Relaxed structures: La3RuSn

The outermost plane of La on both faces of a (010) film of La3RuSn was replaced by Ce, Gd or Lu. The film has 10 atoms in its cell. They relaxed, at the in-plane lattice that an earlier step gave it.

A (010) film of La3RuSn, about 7 Å thick (on the ordered crystal's own axes), relaxed in PBEsol:
10
Lattice="7.1993 -0.0002 0 -2.3949 5.4218 0 0 0 19.97" pbc="T T F"
La 0.743 3.024 6.741
Ru -1.224 3.265 8.013
Sn 2.116 0.346 8.349
La 5.952 0.267 8.312
La 4.077 2.485 9.746
La 0.727 2.936 10.223
Sn 2.689 5.076 11.621
La -1.147 5.154 11.658
Ru 6.028 2.157 11.957
La 4.062 2.397 13.229

A (010) film of La3RuSn, about 7 Å thick (on the ordered crystal's own axes), with Ce for the outermost La, spin-polarized, relaxed in PBEsol:
10
Lattice="7.1993 -0.0002 0 -2.3949 5.4218 0 0 0 19.4883" pbc="T T F"
Ce 0.975 2.821 6.687
Ru -1.036 3.007 7.462
La 5.956 0.115 7.899
Sn 2.038 0.169 8.267
La 4.074 2.476 9.416
La 0.73 2.946 10.073
Sn 2.766 5.252 11.222
La -1.151 5.306 11.59
Ru 5.84 2.415 12.026
Ce 3.829 2.601 12.801

A (010) film of La3RuSn, about 7 Å thick (on the ordered crystal's own axes), with Lu for the outermost La, relaxed in PBEsol:
10
Lattice="7.1993 -0.0002 0 -2.3949 5.4218 0 0 0 19.4883" pbc="T T F"
Lu 1.451 2.749 6.937
La 5.901 0.386 7.528
Ru -1.121 2.753 7.599
Sn -0.222 5.358 8.231
La 4.166 2.784 9.391
La 0.639 2.638 10.098
Sn 5.026 0.063 11.258
Ru 5.926 2.669 11.89
La -1.096 5.035 11.96
Lu 3.354 2.673 12.551
